Relaxed structures: ScGa2AlN4

In ScGa2AlN4, one N atom in 16 (next to 1 Al, 2 Ga and 1 Sc) was replaced by P or Se. All runs used one cell of 32 atoms, in which the atoms and the lattice relaxed.

ScGa2AlN4 (Amm2), relaxed in r2SCAN+rVV10:
{"group": "Amm2", "cell": {"a": 3.219, "b": 6.502, "c": 9.042}, "sites": [["Al", "2b", 0.5, 0, 0.501], ["Ga", "4d", 0, 0.2476, 0.7496], ["N", "2a", 0, 0, 0.3791], ["N", "2a", 0, 0, 0.8667], ["N", "4e", 0.5, 0.2344, 0.6261], ["Sc", "2b", 0.5, 0, 0.0017]]}

ScGa2AlN4 (Amm2), relaxed in HISS:
{"group": "Amm2", "cell": {"a": 3.21, "b": 6.473, "c": 9.016}, "sites": [["Al", "2b", 0.5, 0, 0.5013], ["Ga", "4d", 0, 0.247, 0.7496], ["N", "2a", 0, 0, 0.3784], ["N", "2a", 0, 0, 0.8665], ["N", "4e", 0.5, 0.2348, 0.6266], ["Sc", "2b", 0.5, 0, 0.0013]]}

ScGa2AlN4 (Amm2), relaxed in HSE06:
{"group": "Amm2", "cell": {"a": 3.225, "b": 6.507, "c": 9.06}, "sites": [["Al", "2b", 0.5, 0, 0.5013], ["Ga", "4d", 0, 0.2472, 0.7496], ["N", "2a", 0, 0, 0.379], ["N", "2a", 0, 0, 0.8671], ["N", "4e", 0.5, 0.2351, 0.626], ["Sc", "2b", 0.5, 0, 0.0013]]}

P substituting for N (next to 1 Al, 2 Ga and 1 Sc) in ScGa2AlN4 (Amm2), 1 in 16, relaxed in r2SCAN:
32
Lattice="0 -6.5757 -0.031 6.543 -3.2663 4.5828 -6.543 -3.2663 4.5828" pbc="T T T"
N -0.05 -3.315 1.002
N -0.063 -6.531 1.112
Ga -0.198 -1.64 2.108
Ga -3.26 -8.17 2.349
Ga -3.258 -4.913 2.318
Ga -0.001 -4.944 2.254
P 1.636 -8.284 3.371
N -4.907 -8.1 3.421
N -1.646 -8.07 3.381
N 1.636 -5.064 3.386
N -4.907 -4.993 3.426
N -1.6 -4.984 3.415
N 4.871 -4.984 3.415
Sc -1.559 -9.8 4.508
Sc 4.831 -9.8 4.508
Al -4.907 -6.547 4.541
Al -1.6 -6.542 4.519
Al 4.872 -6.542 4.519
Sc -4.907 -9.844 4.558
Al 1.636 -6.476 4.708
Sc 1.636 -3.604 4.853
N -3.222 -6.581 5.584
N -3.209 -9.797 5.695
N -0.015 -6.489 5.733
N 3.287 -6.489 5.733
N -0.046 -9.811 5.869
N 3.318 -9.811 5.869
Ga -3.074 -4.906 6.691
Ga -3.271 -8.21 6.837
Ga -0.012 -11.437 6.931
Ga -0.014 -8.179 6.9
N -1.626 -11.337 7.964

P substituting for N (next to 1 Al, 2 Ga and 1 Sc) in ScGa2AlN4 (Amm2), 1 in 16, relaxed in PBEsol:
32
Lattice="0 -6.5651 -0.0327 6.5347 -3.2597 4.5745 -6.5347 -3.2597 4.5745" pbc="T T T"
N -0.049 -3.311 1.001
N -0.063 -6.517 1.102
Ga -0.2 -1.637 2.098
Ga 0 -4.931 2.249
Ga -3.257 -8.159 2.342
Ga -3.253 -4.901 2.314
P 1.634 -8.283 3.366
N -4.901 -8.091 3.415
N -1.641 -8.06 3.373
N 1.634 -5.05 3.377
N -4.901 -4.977 3.42
N -1.597 -4.968 3.41
N 4.865 -4.968 3.41
Sc -4.901 -9.826 4.548
Sc -1.556 -9.783 4.496
Sc 4.824 -9.783 4.496
Al -4.901 -6.535 4.535
Al -1.595 -6.53 4.511
Al 4.862 -6.53 4.511
Al 1.634 -6.468 4.701
Sc 1.634 -3.608 4.851
N -3.218 -6.571 5.575
N -3.205 -9.777 5.677
N -0.017 -6.477 5.727
N 3.285 -6.477 5.727
N -0.048 -9.79 5.852
N 3.315 -9.79 5.852
Ga -3.068 -4.897 6.672
Ga -3.267 -8.191 6.823
Ga -0.011 -11.419 6.917
Ga -0.014 -8.161 6.888
N -1.626 -11.32 7.948

P substituting for N (next to 1 Al, 2 Ga and 1 Sc) in ScGa2AlN4 (Amm2), 1 in 16, relaxed in r2SCAN+rVV10:
32
Lattice="0 -6.563 -0.0322 6.5305 -3.2591 4.5724 -6.5305 -3.2591 4.5724" pbc="T T T"
N -0.05 -3.309 0.998
N -0.064 -6.517 1.108
Ga -0.198 -1.637 2.101
Ga 0 -4.933 2.247
Ga -3.253 -8.155 2.343
Ga -3.251 -4.901 2.313
P 1.633 -8.274 3.363
N -4.898 -8.083 3.412
N -1.641 -8.052 3.372
N 1.633 -5.056 3.375
N -4.898 -4.982 3.417
N -1.596 -4.973 3.407
N 4.861 -4.973 3.407
Sc -4.898 -9.824 4.546
Sc -1.554 -9.779 4.495
Sc 4.819 -9.779 4.495
Al -4.898 -6.533 4.531
Al -1.596 -6.528 4.509
Al 4.861 -6.528 4.509
Al 1.633 -6.467 4.696
Sc 1.633 -3.603 4.846
N -3.216 -6.568 5.571
N -3.202 -9.776 5.68
N -0.015 -6.474 5.721
N 3.281 -6.474 5.721
N -0.046 -9.789 5.856
N 3.312 -9.789 5.856
Ga -3.068 -4.896 6.673
Ga -3.265 -8.192 6.82
Ga -0.012 -11.414 6.916
Ga -0.014 -8.16 6.885
N -1.624 -11.311 7.945

P substituting for N (next to 1 Al, 2 Ga and 1 Sc) in ScGa2AlN4 (Amm2), 1 in 16, relaxed in HISS:
32
Lattice="0 -6.5363 -0.028 6.5122 -3.2486 4.5607 -6.5122 -3.2486 4.5607" pbc="T T T"
N -0.052 -3.294 1.006
N -0.065 -6.494 1.112
Ga -0.199 -1.629 2.098
Ga -0.002 -4.917 2.243
Ga -3.245 -8.12 2.342
Ga -3.244 -4.887 2.307
P 1.628 -8.232 3.353
N -4.884 -8.055 3.403
N -1.64 -8.026 3.362
N -1.594 -4.954 3.394
N 1.628 -5.033 3.366
N 4.85 -4.954 3.394
Sc -4.884 -9.787 4.544
Sc -1.55 -9.742 4.491
Sc 4.806 -9.742 4.491
Al -4.884 -6.51 4.519
Al -1.593 -6.504 4.497
Al 4.849 -6.504 4.497
Al 1.628 -6.44 4.686
Sc 1.628 -3.582 4.826
N -3.204 -6.543 5.567
N -3.191 -9.742 5.672
N -0.012 -6.451 5.715
N 3.268 -6.451 5.715
N -0.041 -9.758 5.845
N 3.298 -9.758 5.845
Ga -3.057 -4.878 6.658
Ga -3.254 -8.166 6.804
Ga -0.011 -11.369 6.903
Ga -0.012 -8.136 6.867
N -1.617 -11.274 7.923
N 1.628 -8.212 7.966

P substituting for N (next to 1 Al, 2 Ga and 1 Sc) in ScGa2AlN4 (Amm2), 1 in 16, relaxed in HSE06:
32
Lattice="0 -6.5709 -0.0282 6.5431 -3.2658 4.5824 -6.5431 -3.2658 4.5824" pbc="T T T"
N -0.051 -3.313 1.005
N -0.064 -6.527 1.11
Ga -0.201 -1.639 2.105
Ga -3.259 -4.913 2.318
Ga -0.002 -4.943 2.255
Ga -3.261 -8.164 2.353
P 1.636 -8.275 3.372
N -4.907 -8.1 3.425
N -1.646 -8.07 3.384
N 1.636 -5.056 3.389
N -4.907 -4.988 3.428
N -1.601 -4.979 3.417
N 4.873 -4.979 3.417
Sc -1.559 -9.794 4.512
Sc 4.83 -9.794 4.512
Al -4.907 -6.544 4.542
Al -1.599 -6.539 4.519
Al 4.871 -6.539 4.519
Sc -4.907 -9.839 4.564
Al 1.636 -6.472 4.711
Sc 1.636 -3.6 4.849
N -3.221 -6.579 5.588
N -3.208 -9.792 5.693
N -0.014 -6.487 5.738
N 3.286 -6.487 5.738
N -0.043 -9.81 5.866
N 3.315 -9.81 5.866
Ga -3.07 -4.904 6.687
Ga -3.27 -8.208 6.838
Ga -0.011 -11.43 6.935
Ga -0.013 -8.179 6.9
N -1.626 -11.336 7.967

Se substituting for N (next to 1 Al, 2 Ga and 1 Sc) in ScGa2AlN4 (Amm2), 1 in 16, relaxed in r2SCAN:
32
Lattice="0 -6.6355 -0.0063 6.5529 -3.3133 4.5962 -6.5529 -3.3133 4.5962" pbc="T T T"
N -0.048 -3.34 1.031
N -0.068 -6.598 1.138
Ga -0.311 -1.655 2.038
Ga -3.325 -8.273 2.33
Ga 0.003 -5.001 2.28
Ga -3.244 -4.987 2.351
Se 1.638 -8.269 3.383
N -1.679 -8.169 3.385
N 1.638 -5.089 3.405
N -4.915 -8.193 3.501
N -4.915 -5.066 3.457
N -1.59 -5.064 3.463
N 4.866 -5.064 3.463
Sc -1.57 -9.901 4.526
Sc 4.846 -9.901 4.526
Al -1.606 -6.648 4.541
Al 4.883 -6.648 4.541
Sc -4.915 -9.956 4.6
Al -4.915 -6.626 4.582
Al 1.638 -6.386 4.854
Sc 1.638 -3.61 4.907
N -3.228 -6.653 5.627
N -3.209 -9.911 5.735
N -0.048 -6.648 5.766
N 3.325 -6.648 5.766
N -0.07 -9.918 5.901
N 3.346 -9.918 5.901
Ga -2.966 -4.968 6.634
Ga 0.049 -11.586 6.926
Ga -3.28 -8.314 6.876
Ga -0.032 -8.3 6.947
N -1.598 -11.482 7.981

Se substituting for N (next to 1 Al, 2 Ga and 1 Sc) in ScGa2AlN4 (Amm2), 1 in 16, relaxed in PBEsol:
32
Lattice="0 -6.6268 -0.0081 6.5472 -3.3077 4.5868 -6.5472 -3.3077 4.5868" pbc="T T T"
N -0.047 -3.341 1.027
N -0.066 -6.583 1.128
Ga -0.315 -1.653 2.021
Ga -3.31 -8.265 2.331
Ga -3.243 -4.976 2.348
Ga 0.006 -4.988 2.273
Se 1.637 -8.273 3.368
N -1.669 -8.162 3.382
N 1.637 -5.077 3.409
N -4.91 -8.187 3.481
N -4.91 -5.052 3.452
N -1.588 -5.048 3.456
N 4.862 -5.048 3.456
Sc -1.566 -9.889 4.517
Sc 4.84 -9.889 4.517
Al -1.6 -6.635 4.533
Al 4.873 -6.635 4.533
Sc -4.91 -9.939 4.587
Al -4.91 -6.618 4.572
Al 1.637 -6.391 4.835
Sc 1.637 -3.604 4.903
N -3.226 -6.649 5.614
N -3.208 -9.891 5.714
N -0.044 -6.631 5.758
N 3.318 -6.631 5.758
N -0.07 -9.905 5.887
N 3.343 -9.905 5.887
Ga -2.959 -4.961 6.608
Ga 0.037 -11.572 6.918
Ga -3.279 -8.296 6.86
Ga -0.031 -8.284 6.935
N -1.605 -11.47 7.969

Se substituting for N (next to 1 Al, 2 Ga and 1 Sc) in ScGa2AlN4 (Amm2), 1 in 16, relaxed in r2SCAN+rVV10:
32
Lattice="0 -6.6238 -0.0066 6.5397 -3.3072 4.5848 -6.5397 -3.3072 4.5848" pbc="T T T"
N -0.048 -3.336 1.029
N -0.069 -6.584 1.135
Ga -0.312 -1.651 2.03
Ga -3.319 -8.26 2.324
Ga -3.237 -4.978 2.346
Ga 0.003 -4.99 2.274
Se 1.635 -8.254 3.372
N -1.675 -8.154 3.376
N -4.905 -5.058 3.448
N 1.635 -5.08 3.396
N -4.905 -8.179 3.492
N -1.586 -5.055 3.455
N 4.856 -5.055 3.455
Sc -1.565 -9.883 4.512
Sc 4.835 -9.883 4.512
Al -1.602 -6.637 4.53
Al 4.872 -6.637 4.53
Al -4.905 -6.615 4.572
Sc -4.905 -3.315 4.595
Al 1.635 -6.375 4.843
Sc 1.635 -3.602 4.893
N -3.222 -6.643 5.614
N -3.201 -9.891 5.72
N -0.049 -6.637 5.753
N 3.319 -6.637 5.753
N -0.07 -9.9 5.888
N 3.34 -9.9 5.888
Ga -2.958 -4.959 6.614
Ga 0.049 -11.567 6.909
Ga -3.273 -8.297 6.858
Ga -0.032 -8.285 6.931
N -1.595 -11.461 7.96

Se substituting for N (next to 1 Al, 2 Ga and 1 Sc) in ScGa2AlN4 (Amm2), 1 in 16, relaxed in HSE06:
32
Lattice="0 -6.6286 -0.0052 6.5522 -3.3106 4.5962 -6.5522 -3.3106 4.5962" pbc="T T T"
N -0.05 -3.337 1.034
N -0.069 -6.594 1.135
Ga -0.313 -1.654 2.037
Ga -3.325 -8.262 2.335
Ga -3.244 -4.985 2.349
Ga 0.002 -4.999 2.279
Se 1.638 -8.255 3.384
N -1.677 -8.165 3.387
N 1.638 -5.08 3.403
N -4.914 -8.19 3.505
N -4.914 -5.059 3.458
N -1.591 -5.055 3.464
N 4.867 -5.055 3.464
Sc -1.569 -9.89 4.53
Sc 4.845 -9.89 4.53
Al -1.604 -6.641 4.541
Al 4.88 -6.641 4.541
Al -4.914 -6.62 4.583
Sc -4.914 -3.319 4.609
Al 1.638 -6.377 4.856
Sc 1.638 -3.607 4.901
N -3.226 -6.648 5.63
N -3.207 -9.905 5.731
N -0.046 -6.639 5.77
N 3.322 -6.639 5.77
N -0.066 -9.911 5.897
N 3.342 -9.911 5.897
Ga -2.963 -4.965 6.633
Ga 0.049 -11.572 6.931
Ga -3.278 -8.309 6.875
Ga -0.032 -8.295 6.945
N -1.599 -11.475 7.983
